Tetragonal Ni4Ag from first principles

Ni4Ag was built from Au4Ag (I4/m) by replacing Au by Ni.

Method
r2SCAN: meta-GGA DFT (VASP), gave the structure
PBEsol: plane-wave DFT (VASP), relaxed for itself
optB88-vdW+SOC: plane-wave DFT (VASP), at the r2SCAN geometry

Computing times, on virtual CPUs of a shared Intel Xeon server
Method | k-points | One run
r2SCAN (VASP) | 10×10×10 | 4.2 min on 8 CPUs
PBEsol (VASP) | 10×10×10 | 4.8 min on 1 CPU
optB88-vdW+SOC (VASP) | 10×10×10 | 2.7 min on 6 CPUs
One run is the wall time to compute the 5-atom cell from scratch, at fixed geometry with those k-points, plus any analysis of its bands, orbitals and charges, which differs between methods.

r2SCAN tends to overstate a metal's moments. The density of states is a broadened average over interpolated bands, and can be 20% or more from the value at the Fermi level itself. Bulk Ni4Ag was computed with parallel spins. At its relaxed geometry under PBEsol, the lower of two antiparallel starts ends about 25 meV per magnetic atom higher, and no other order was tried. That test may not hold for r2SCAN, which finds much larger moments.

Structure
data_Ni4Ag
_symmetry_space_group_name_H-M 'I4/m'
_symmetry_Int_Tables_number 87
_cell_length_a 5.756
_cell_length_b 5.756
_cell_length_c 3.589
_cell_angle_alpha 90
_cell_angle_beta 90
_cell_angle_gamma 90
loop_
_atom_site_label
_atom_site_fract_x
_atom_site_fract_y
_atom_site_fract_z
Ag1 0 0 0
Ni1 0.1889 0.4062 0

Properties
Method | Formation energy (eV/atom) | Spin moment per atom (μB) | Volume per atom (Å³) | Density of states at E_F (states/eV per atom)
r2SCAN | 0.204 | 0.54 | 11.89 | 1.06
PBEsol | 0.180 | 0.43 | 11.63 | 1.58
optB88-vdW+SOC | n/a | 0.41 | n/a | 1.56

It has no band gap in r2SCAN, and the states at the Fermi level are mainly Ni d.

Stability
At 0 K, the machine-learned potential SevenNet-l3i5 finds no imaginary vibration in a supercell of 40 atoms. In r2SCAN it is unstable against its elements.